Relaxed structures: BaNi3Ga2

In BaNi3Ga2, one Ba atom in 4 was replaced by Rb or Sr. All runs used one cell of 24 atoms, in which the atoms and the lattice relaxed.

BaNi3Ga2 (P-1), relaxed in PBEsol:
{"group": "P-1", "cell": {"a": 4.193, "b": 7.348, "c": 7.903, "alpha": 64.58, "beta": 76.95, "gamma": 87.73}, "sites": [["Ba", "2i", 0.1461, 0.0899, 0.6893], ["Ga", "2i", 0.176, 0.5795, 0.6904], ["Ga", "2i", 0.4933, 0.2328, 0.9475], ["Ni", "2i", 0.05, 0.6644, 0.9791], ["Ni", "2i", 0.2875, 0.5361, 0.3982], ["Ni", "2i", 0.3816, 0.3845, 0.1712]]}

Rb substituting for Ba in BaNi3Ga2 (P-1), 1 in 4, relaxed in r2SCAN (doubtful: the cells may differ in a second way, such as a distortion that only some of them made, so their differences needn't come from the stated change):
24
Lattice="-7.6476 -1.9007 0.1702 -0.2074 8.3926 -0.297 -4.4806 2.4561 -7.0224" pbc="T T T"
Rb -10.144 8.892 -6.627
Ba -10.214 4.706 -6.369
Ga -5.027 8.879 -5.449
Ga -4.935 4.649 -5.305
Ni -5.879 6.786 -4.79
Ni -5.798 2.578 -4.588
Ni -7.158 4.67 -4.388
Ga -8.374 6.737 -4.194
Ni -7.028 0.475 -4.144
Ga -8.259 2.536 -4.005
Ni -3.088 8.546 -3.953
Ni -2.985 4.351 -3.808
Ni -9.362 4.608 -3.302
Ni -9.259 0.403 -3.139
Ga -4.093 6.41 -3.135
Ga -3.985 2.218 -2.959
Ni -5.308 8.469 -2.964
Ni -5.217 4.279 -2.831
Ni -6.594 6.37 -2.6
Ni -6.45 2.171 -2.358
Ga -7.407 4.289 -1.852
Ga -7.306 0.092 -1.672
Ba -2.145 4.23 -0.763
Ba -2.012 0.03 -0.596

Rb substituting for Ba in BaNi3Ga2 (P-1), 1 in 4, relaxed in PBEsol (doubtful: the cells may differ in a second way, such as a distortion that only some of them made, so their differences needn't come from the stated change):
24
Lattice="-7.6344 -1.9139 0.0596 -0.1864 8.3529 -0.2745 -4.5568 2.4195 -6.8275" pbc="T T T"
Rb -10.129 8.812 -6.508
Ba -10.207 4.648 -6.276
Ga -5.03 8.805 -5.431
Ga -4.943 4.581 -5.306
Ni -5.873 6.718 -4.72
Ni -5.823 2.533 -4.535
Ni -7.164 4.618 -4.347
Ni -7.045 0.432 -4.1
Ga -8.385 6.674 -4.145
Ga -8.275 2.493 -3.958
Ni -3.115 8.49 -3.865
Ni -3.016 4.317 -3.722
Ni -9.364 4.556 -3.273
Ni -9.274 0.371 -3.112
Ga -4.116 6.364 -3.071
Ga -4.019 2.195 -2.913
Ni -5.335 8.417 -2.899
Ni -5.261 4.247 -2.799
Ni -6.627 6.325 -2.548
Ni -6.489 2.144 -2.315
Ga -7.431 4.263 -1.747
Ga -7.341 0.076 -1.576
Ba -2.18 4.204 -0.743
Ba -2.088 0.019 -0.601

Sr substituting for Ba in BaNi3Ga2 (P-1), 1 in 4, relaxed in r2SCAN (doubtful: the cells may differ in a second way, such as a distortion that only some of them made, so their differences needn't come from the stated change):
24
Lattice="-7.6568 -1.9225 0.1233 -0.1874 8.3993 -0.2738 -4.5174 2.4212 -6.8088" pbc="T T T"
Ba -10.185 4.668 -6.251
Sr -10.395 8.865 -6.306
Ga -5.016 8.818 -5.364
Ga -4.936 4.63 -5.222
Ni -5.87 6.743 -4.635
Ni -5.747 2.545 -4.504
Ni -7.242 8.837 -4.438
Ni -7.13 4.625 -4.215
Ga -8.346 6.701 -4.075
Ga -8.285 2.495 -4.009
Ni -3.074 8.533 -3.884
Ni -2.998 4.322 -3.755
Ni -9.361 4.56 -3.225
Ni -9.259 0.369 -3.115
Ga -4.088 6.398 -3.003
Ga -3.985 2.19 -2.877
Ni -5.318 8.473 -2.858
Ni -5.201 4.255 -2.674
Ni -6.549 6.355 -2.419
Ni -6.535 2.163 -2.349
Ga -7.411 4.294 -1.701
Ga -7.321 0.066 -1.6
Ba -2.185 4.245 -0.728
Ba -2.09 0.023 -0.579

Sr substituting for Ba in BaNi3Ga2 (P-1), 1 in 4, relaxed in PBEsol (doubtful: the cells may differ in a second way, such as a distortion that only some of them made, so their differences needn't come from the stated change):
24
Lattice="-7.6344 -1.9327 0.0415 -0.1688 8.3621 -0.2533 -4.5627 2.3882 -6.6432" pbc="T T T"
Sr -10.332 8.786 -6.212
Ba -10.152 4.611 -6.149
Ga -5.005 8.753 -5.345
Ga -4.929 4.577 -5.216
Ni -5.854 6.688 -4.58
Ni -5.752 2.51 -4.45
Ni -7.22 8.77 -4.367
Ni -7.117 4.579 -4.17
Ga -8.283 2.46 -3.951
Ga -8.34 6.647 -4.025
Ni -3.088 8.479 -3.807
Ni -3.021 4.291 -3.681
Ni -9.345 4.517 -3.188
Ni -9.253 0.343 -3.081
Ga -4.097 6.355 -2.936
Ga -4.001 2.164 -2.829
Ni -5.327 8.419 -2.797
Ni -5.221 4.223 -2.622
Ni -6.566 6.312 -2.383
Ni -6.545 2.136 -2.298
Ga -7.422 4.262 -1.613
Ga -7.339 0.054 -1.509
Ba -2.218 4.216 -0.719
Ba -2.133 0.018 -0.585
